Computed properties of SnPbSb2O4ICl (Amm2)

SnPbSb2O4ICl was modelled from PbSbO2I (Cmcm) by replacing 50% of the I by Cl in an ordered pattern, then making a 1 + 1 superlattice of Pb and Sn (100) planes (on the ordered crystal's own axes).

Method
The geometry is from HSE06 (our DFT code, 420 eV cutoff) under symmetry constraints. Values from r2SCAN (our DFT code) and the machine-learned potential MACE-MPA-0 follow a separate relaxation.

Computing times, on virtual CPUs of a shared AMD EPYC server
Method | k-points | One run
HSE06 (our DFT code) | 5×5×5 | 1.7 min on 4 CPUs
HSE06 (VASP) | 3×3×3 | not given
r2SCAN (our DFT code) | 5×5×5 | 1.7 min on 1 CPU
MS2 (VASP) | 5×5×5 | not given
rMGGAC (VASP) | 5×5×5 | not given
B1WC (VASP) | 3×3×3 | not given
MACE-MPA-0 | n/a | under 1 s on 1 CPU
One run is the wall time to compute the 10-atom cell from scratch, at fixed geometry with those k-points, plus any analysis of its bands, orbitals and charges, which differs between methods. Semilocal runs correct the energies, forces and stresses of HSE06 (VASP) for a coarse k-mesh, and a single run's time leaves them out.

A machine-learned potential finds that this structure, once disturbed, distorts and gains at least 8 meV per atom. Spin-orbit coupling is left out of the properties listed below, though the crystal holds I, Pb and Sb. The formation energy's elemental references include the I2 molecule.

Properties
Property | Method and value
Band gap (eV) | HSE06 gives 2.59, r2SCAN gives 2.01
Formation energy (eV/atom) | HSE06 gives −1.145, r2SCAN gives −1.293, MACE-MPA-0 gives −1.335
Volume per atom (Å³) | HSE06 gives 21.31, r2SCAN gives 21.01, MACE-MPA-0 gives 21.33
Bulk modulus (GPa) | MACE-MPA-0 gives 32

In HSE06 the gap is indirect. PBEsol in our DFT code disagrees on the band gap, giving 1.25 eV.

Stability
At 0 K, PBEsol in our DFT code finds no imaginary vibration at the zone centre, though MACE-MPA-0 finds it unstable, with imaginary vibration in a supercell of 80 atoms (down to 55i cm⁻¹).

Structure
The crystal is orthorhombic, Amm2 (No. 38), with a = 5.451 Å, b = 5.628 Å, c = 13.892 Å. Its sites are O 8f (0.254, 0.274, 0.0007); Sb 2b (1/2, 0, 0.5755), 2a (0, 0, 0.4326); Cl 2b (1/2, 0, 0.2040); I 2a (0, 0, 0.7498); Sn 2b (1/2, 0, 0.9173); Pb 2a (0, 0, 0.1182).